Relaxed structures: Ti3Si

In Ti3Si, one Ti atom in 24 was replaced by Nb or Hf. All runs used one cell of 32 atoms, in which the atoms and the lattice relaxed.

Ti3Si (Pm-3n), relaxed in r2SCAN+SOC:
{"group": "Pm-3n", "cell": {"a": 4.985}, "sites": [["Si", "2a", 0, 0, 0], ["Ti", "6d", 0, 0.25, 0.5]]}

Ti3Si (Pm-3n), relaxed in HSE06:
{"group": "Pm-3n", "cell": {"a": 4.981}, "sites": [["Si", "2a", 0, 0, 0], ["Ti", "6d", 0, 0.25, 0.5]]}

Nb substituting for Ti in Ti3Si (Pm-3n), 1 in 24, relaxed in r2SCAN:
{"group": "I-4m2", "cell": {"a": 9.982, "c": 9.976}, "sites": [["Nb", "2d", 0, 0.5, 0.75], ["Si", "8i", 0, 0.2477, 0.8734], ["Si", "8i", 0, 0.2513, 0.3762], ["Ti", "2a", 0, 0, 0], ["Ti", "2b", 0, 0, 0.5], ["Ti", "2c", 0, 0.5, 0.25], ["Ti", "4e", 0, 0, 0.2541], ["Ti", "4f", 0, 0.5, 0.503], ["Ti", "16j", 0.1231, 0.2501, 0.1249], ["Ti", "16j", 0.127, 0.2501, 0.6258]]}

Nb substituting for Ti in Ti3Si (Pm-3n), 1 in 24, relaxed in PBEsol:
{"group": "I-4m2", "cell": {"a": 9.89, "c": 9.889}, "sites": [["Nb", "2d", 0, 0.5, 0.75], ["Si", "8i", 0, 0.2482, 0.874], ["Si", "8i", 0, 0.2507, 0.3758], ["Ti", "2a", 0, 0, 0], ["Ti", "2b", 0, 0, 0.5], ["Ti", "2c", 0, 0.5, 0.25], ["Ti", "4e", 0, 0, 0.253], ["Ti", "4f", 0, 0.5, 0.501], ["Ti", "16j", 0.1238, 0.2501, 0.1249], ["Ti", "16j", 0.1264, 0.2501, 0.6256]]}

Nb substituting for Ti in Ti3Si (Pm-3n), 1 in 24, relaxed in r2SCAN+SOC:
{"group": "I-4m2", "cell": {"a": 9.981, "c": 9.975}, "sites": [["Nb", "2d", 0, 0.5, 0.75], ["Si", "8i", 0, 0.2476, 0.8733], ["Si", "8i", 0, 0.2514, 0.3763], ["Ti", "2a", 0, 0, 0], ["Ti", "2b", 0, 0, 0.5], ["Ti", "2c", 0, 0.5, 0.25], ["Ti", "4e", 0, 0, 0.2545], ["Ti", "4f", 0, 0.5, 0.5032], ["Ti", "16j", 0.1229, 0.2501, 0.1249], ["Ti", "16j", 0.1271, 0.2501, 0.6257]]}

Nb substituting for Ti in Ti3Si (Pm-3n), 1 in 24, relaxed in HSE06 (doubtful: the cells may differ in a second way, such as a distortion that only some of them made, so their differences needn't come from the stated change):
{"group": "I-4m2", "cell": {"a": 9.966, "c": 9.957}, "sites": [["Nb", "2d", 0, 0.5, 0.75], ["Si", "8i", 0, 0.245, 0.869], ["Si", "8i", 0, 0.2542, 0.3796], ["Ti", "2a", 0, 0, 0], ["Ti", "2b", 0, 0, 0.5], ["Ti", "2c", 0, 0.5, 0.25], ["Ti", "4e", 0, 0, 0.2633], ["Ti", "4f", 0, 0.5, 0.5072], ["Ti", "16j", 0.118, 0.249, 0.1231], ["Ti", "16j", 0.1316, 0.2512, 0.6257]]}

Hf substituting for Ti in Ti3Si (Pm-3n), 1 in 24, relaxed in r2SCAN:
{"group": "I-4m2", "cell": {"a": 10.013, "c": 9.991}, "sites": [["Hf", "2d", 0, 0.5, 0.75], ["Si", "8i", 0, 0.247, 0.8759], ["Si", "8i", 0, 0.2486, 0.3746], ["Ti", "2a", 0, 0, 0], ["Ti", "2b", 0, 0, 0.5], ["Ti", "2c", 0, 0.5, 0.25], ["Ti", "4e", 0, 0, 0.2535], ["Ti", "4f", 0, 0.5, 0.0127], ["Ti", "16j", 0.1253, 0.2485, 0.1254], ["Ti", "16j", 0.1254, 0.2488, 0.624]]}

Hf substituting for Ti in Ti3Si (Pm-3n), 1 in 24, relaxed in PBEsol:
{"group": "I-4m2", "cell": {"a": 9.918, "c": 9.907}, "sites": [["Hf", "2d", 0, 0.5, 0.75], ["Si", "8i", 0, 0.2468, 0.8761], ["Si", "8i", 0, 0.2488, 0.3746], ["Ti", "2a", 0, 0, 0], ["Ti", "2b", 0, 0, 0.5], ["Ti", "2c", 0, 0.5, 0.25], ["Ti", "4e", 0, 0, 0.2533], ["Ti", "4f", 0, 0.5, 0.0117], ["Ti", "16j", 0.1253, 0.2489, 0.6239], ["Ti", "16j", 0.1253, 0.249, 0.1255]]}

Hf substituting for Ti in Ti3Si (Pm-3n), 1 in 24, relaxed in r2SCAN+SOC:
{"group": "I-4m2", "cell": {"a": 10.012, "c": 9.988}, "sites": [["Hf", "2d", 0, 0.5, 0.75], ["Si", "8i", 0, 0.2471, 0.8759], ["Si", "8i", 0, 0.2485, 0.3746], ["Ti", "2a", 0, 0, 0], ["Ti", "2b", 0, 0, 0.5], ["Ti", "2c", 0, 0.5, 0.25], ["Ti", "4e", 0, 0, 0.254], ["Ti", "4f", 0, 0.5, 0.0134], ["Ti", "16j", 0.1253, 0.249, 0.624], ["Ti", "16j", 0.1254, 0.2483, 0.1254]]}

Hf substituting for Ti in Ti3Si (Pm-3n), 1 in 24, relaxed in HSE06 (doubtful: the cells may differ in a second way, such as a distortion that only some of them made, so their differences needn't come from the stated change):
{"group": "I-4m2", "cell": {"a": 10.032, "c": 9.936}, "sites": [["Hf", "2d", 0, 0.5, 0.75], ["Si", "8i", 0, 0.2467, 0.3724], ["Si", "8i", 0, 0.2479, 0.8782], ["Ti", "2a", 0, 0, 0], ["Ti", "2b", 0, 0, 0.5], ["Ti", "2c", 0, 0.5, 0.25], ["Ti", "4e", 0, 0, 0.2511], ["Ti", "4f", 0, 0.5, 0.0213], ["Ti", "16j", 0.1225, 0.2451, 0.6224], ["Ti", "16j", 0.1286, 0.2455, 0.1259]]}
